Computed properties of HfInS (P4/nmm)

This crystal was built from HfGaS (P4/nmm) by replacing Ga by In.

How was it computed?
Structure relaxed by r2SCAN in our DFT code. Relaxed separately: PBEsol (our DFT code).

Computing times, on virtual CPUs of a shared AMD EPYC server
Method | k-points | One run
r2SCAN (our DFT code) | 10×10×5 | 47 s on 1 CPU
PBEsol (our DFT code) | 10×10×5 | 26 s on 1 CPU
r2SCAN-L (VASP) | 10×10×5 | not given
r2SCAN+rVV10 (VASP) | 10×10×5 | not given
HSE06 (our DFT code) | 8×8×4 | 46 s on 4 CPUs
HSEsol+SOC (our DFT code) | 8×8×4 | 1.9 min on 16 CPUs
One run is the wall time to compute the 6-atom cell from scratch, at fixed geometry with those k-points, plus any analysis of its bands, orbitals and charges, which differs between methods.

The formation energy's elemental references include the S8 molecule. The plasma energy is the unscreened one, from the bands' slopes on the Fermi surface, which was sampled on a fine grid of its own, and not on the k-mesh. It is not the plasmon's energy, which is shifted by transitions between bands. Among metals that have been measured, Drude fits to optical data mostly come within 10% of such values for simple and noble metals. They are up to about 40% lower for transition metals and their compounds, and lower still for strongly correlated ones. The mean over directions is a root mean square, and can be far from the value in any one direction: here the values in the basal plane and along c differ by a factor of up to 2.8. Spin-orbit coupling can matter with Hf: in tests on metals with 5d elements, it lowered the plasma energy by 5% typically and 17% at most. The product ρλ of resistivity and mean free path follows from the Fermi surface alone, which was sampled on a fine grid of its own, and not on the k-mesh. It assumes one mean free path λ for all electrons, and gives neither ρ nor λ by itself. The smaller it is, the less resistivity a thin film's or wire's surfaces add. As a guide to real films it is rough: among metals that have been measured, fits to resistivity against thickness match it for some, and are larger for most, at times tenfold. The mean over directions is a harmonic one, and can be far from the value in any one direction: here the values in the basal plane and along c differ by a factor of up to 3.7. Spin-orbit coupling can matter with Hf: in tests on W and Pt, it raised ρλ by 10 to 25%.

What does the calculation predict?
Property | Method and value
Formation energy (eV/atom) | r2SCAN gives −0.844, PBEsol gives −0.772
Volume per atom (Å³) | r2SCAN gives 19.95, PBEsol gives 19.40
Drude plasma energy (mean over directions), in eV | r2SCAN gives 4.67, PBEsol gives 4.68
Resistivity times mean free path, ρλ (mean over directions), in 10⁻¹⁶ Ω m² | r2SCAN gives 17.5, PBEsol gives 16.2

It has no band gap in r2SCAN, and the states at the Fermi level are mainly Hf d and In p. It has none in HSE06 or HSEsol+SOC either.

What is known of its stability?
At 0 K, PBEsol finds an imaginary vibration in a supercell of 192 atoms, which may only come from too few k-points.

Where are the atoms?
The crystal is tetragonal (P4/nmm). Its primitive cell in JSON:
{"lattice_angstrom": [[3.7797, 0.0, 0.0], [0.0, 3.7797, 0.0], [0.0, 0.0, 8.3775]], "species": ["S", "S", "In", "In", "Hf", "Hf"], "fractional": [[0.5, 0.0, 0.615], [0.0, 0.5, 0.385], [0.0, 0.0, 0.0], [0.5, 0.5, 0.0], [0.5, 0.0, 0.2985], [0.0, 0.5, 0.7015]]}